Trigonal Sb3AlAs4 from first principles

Sb3AlAs4 was derived from In3AlAs4 (P3m1; itself made from InAs by substitution) by replacing In by Sb.

We optimised the atoms and lattice with plane-wave PBEsol in our DFT code, keeping the symmetry. For comparison we relaxed it with the machine-learned potential PET-OMAD-S and r2SCAN (our DFT code).

Computing times, on virtual CPUs of a shared AMD EPYC server
Method | k-points | One run
PBEsol (our DFT code) | 10×10×3 | 60 s on 1 CPU
r2SCAN (our DFT code) | 10×10×3 | 59 s on 1 CPU
mTASK (VASP) | 10×10×3 | not given
HSE06 (VASP) | 6×6×2 | not given
SCAN0 (VASP) | 5×5×2 | not given
PET-OMAD-S | n/a | under 1 s on 1 CPU
One run is the wall time to compute the 8-atom cell from scratch, at fixed geometry with those k-points, plus any analysis of its bands, orbitals and charges, which differs between methods. Semilocal runs correct the energies, forces and stresses of SCAN0 (VASP) for a coarse k-mesh, and a single run's time leaves them out.

The cell's proportions changed by 43% as it relaxed. A machine-learned potential finds that this structure, once disturbed, distorts and gains at least 34 meV per atom. Spin-orbit coupling is left out of the properties listed below, though the crystal holds Sb. A review of the runs doubts the band gap from mTASK (VASP) and HSE06 (VASP), as the result may owe much to the strain of another method's geometry.

{"space_group": "P3m1 (No. 156)", "abc_angstrom": [3.913, 3.913, 18.35], "angles": [90, 90, 120], "sites": [["Al", "1b", 0.3333, 0.6667, 0.5054], ["As", "1c", 0.6667, 0.3333, 0.464], ["As", "1b", 0.3333, 0.6667, 0.201], ["As", "1c", 0.6667, 0.3333, 0.9236], ["As", "1b", 0.3333, 0.6667, 0.6464], ["Sb", "1c", 0.6667, 0.3333, 0.2813], ["Sb", "1b", 0.3333, 0.6667, 0.0036], ["Sb", "1c", 0.6667, 0.3333, 0.7257]]}

At 0 K, PBEsol finds a vibration that is very soft or unstable. In PBEsol it is unstable against its elements.

Property | PBEsol | PET-OMAD-S | r2SCAN
Band gap (eV) | 0.00 | n/a | 0.38
Formation energy (eV/atom) | 0.079 | 0.069 | −0.036
Volume per atom (Å³) | 30.41 | 31.76 | 33.92
Harmonic-mean electron mass (m_e) | n/a | n/a | 0.425
Harmonic-mean hole mass (m_e) | n/a | n/a | 0.54

It has no band gap in PBEsol. The hybrid HSE06 in our DFT code has no result, as it relaxes the crystal to another structure.